Magnetic moments of NdCoAs (Pnma)

The starting structure is that of ScNiP (Pnma), with Sc replaced by Nd, Ni replaced by Co, and P replaced by As.

VASP relaxed the atoms and the lattice in PBE, with PBE PAW potentials (Co, As, Nd_3), a 520 eV cutoff, Gaussian smearing of 0.1 eV and 4×6×4 k-points along the computed cell's own vectors. The spins are collinear and spin–orbit coupling is left out, so no moment has an orbital part. An atom's moment is the part within a sphere round it, so the atoms' moments needn't add up to the cell's. In a test, such moments on V to Ni lay typically 0.2 to 0.4 μB from measured ordered moments. In a test, a search of spin orders like the one below ended with antiparallel spins for three in four known antiferromagnets, and with parallel ones for seven in eight ferromagnets.

Computing times, on virtual CPUs of a shared Intel Xeon server
Method | k-points | Work | Runs | Total CPU time
PBE (VASP) | 4×6×4 | 1 cell of 12 atoms, relaxed | 7 | 5.4 h
A total includes any relaxation, mostly from another method's geometry, and further runs for band edges, spin states, other properties or references, whose cells and meshes can differ.

The 4f electrons of Nd are frozen in the core, as in Nd³⁺, so no computed moment includes theirs. By Hund's rules the free ion has 3.27 μB, from spin and orbit together, and a crystal's field can lower that. The PBE formation energy is against the pure elements, each relaxed by the same method, and has no fitted corrections. In a test on known compounds, such values lay typically 0.05 eV per atom from measured enthalpies, and over 0.18 in one case of ten. It doesn't show whether the crystal is stable against other compounds.

Property | Method and value
Net spin moment of the 12-atom cell, without the 4f electrons of Nd | PBE gives 3.22 μB
Formation energy | PBE gives −0.769 eV/atom
Volume | PBE gives 18.85 Å³ per atom

In PBE the state given has parallel spins, and no gap or one of under 0.1 eV. Its spins started with sizes of 2.5 μB on Co. The crystal was first relaxed from a start with parallel spins, and two other patterns of signs were then tried at that geometry. The first state is the one given. The nearest other had antiparallel spins that cancel, and lay 5 meV per atom of Co above it. So small a difference leaves the true order open. The relaxation kept the symmetry of the atoms and their starting spins. Any distortions of under 0.02 Å were then averaged out.

The crystal is orthorhombic, Pnma (No. 62), with a = 7.111 Å, b = 4.255 Å, c = 7.477 Å. These and the sites are of the conventional cell, and the computed one has 12 atoms.

Element | Site | Position | Spin moment in PBE, without the 4f electrons of Nd (μB)
Co | 4c | 0.1528, 1/4, 0.9355 | 0.89
As | 4c | 0.2030, 3/4, 0.0964 | 0.04
Nd | 4c | 0.4933, 1/4, 0.1972 | −0.06